Orthorhombic La4RuZn3 from first principles

La4RuZn3 was built from La4RuCu3 (Pmm2) by replacing Cu by Au, then replacing Au by Zn.

The geometry is from PBEsol (420 eV cutoff) under symmetry constraints. Values from the hybrid HSE06, the machine-learned potential SevenNet-l3i5 and the hybrid HSEsol follow a separate relaxation.

Computing times, on virtual CPUs of a shared AMD EPYC server
Method | k-points | One run
PBEsol | 10×8×4 | 1.9 min on 1 CPU
HSE06 | 8×7×3 | 89 s on 6 CPUs
HSEsol | 8×7×3 | 77 s on 6 CPUs
SevenNet-l3i5 | n/a | under 1 s on 1 CPU
PBEsol+DMFT (w2dynamics) | 10×8×4 | not given
One run is the wall time to compute the 8-atom cell from scratch, at fixed geometry with those k-points, plus any analysis of its bands, orbitals and charges, which differs between methods. DMFT's k-points and times are for primitive cells, which can have fewer atoms, and one run covers its bands and all the iterations of its loop.

HSE06 tends to make a metal's bands too wide and its moments too large, so a GGA is often nearer to measurement. HSEsol tends to make a metal's bands too wide and its moments too large, so a GGA is often nearer to measurement. HSEsol is HSE06's screened hybrid on PBEsol in place of PBE. The density of states is a broadened average over interpolated bands, and can be 20% or more from the value at the Fermi level itself.

The crystal is orthorhombic (Pmm2). Its primitive cell in POSCAR format:
La4RuZn3
1.0
3.9867 0 0
0 4.587 0
0 0 10.9425
Zn Ru La
3 1 4
Direct
0 0.5 0.5987
0.5 0 0.2215
0.5 0.5 0.0913
0 0 0.7302
0 0 0.9877
0 0.5 0.3075
0.5 0 0.5413
0.5 0.5 0.8053

Property | Method and value
Formation energy (eV/atom) | PBEsol gives −0.229, HSE06 gives −0.296, SevenNet-l3i5 gives −0.316
Volume per atom (Å³) | PBEsol gives 25.01, HSE06 gives 26.78, SevenNet-l3i5 gives 26.66, HSEsol gives 25.72
Bulk modulus (GPa) | PBEsol gives 52
Density of states at E_F (states/eV per atom) | PBEsol gives 0.96, HSE06 gives 0.80, HSEsol gives 0.76
Shear modulus (GPa) | PBEsol gives 8
Debye temperature from elasticity (K) | PBEsol gives 120
Highest phonon at Γ (cm⁻¹) | PBEsol gives 181, SevenNet-l3i5 gives 152

It has no band gap in PBEsol, and the states at the Fermi level are mainly La d. It has none in HSE06 or HSEsol either. r2SCAN in a DFT program has no result, as it relaxes the crystal to another structure. Dynamical mean-field theory (PBEsol+DMFT in w2dynamics; U = 4.7 eV and J = 0.62 eV on Ru d; no 4f states) describes the paramagnet at 600 K. Such results depend on U and J. The paramagnet is a Fermi liquid. It has a mass enhancement of 1.0 and no large unscreened d moment.

At 0 K, PBEsol finds no imaginary vibration at the zone centre, though SevenNet-l3i5 finds it unstable, with imaginary vibration at the zone centre (down to 25i cm⁻¹).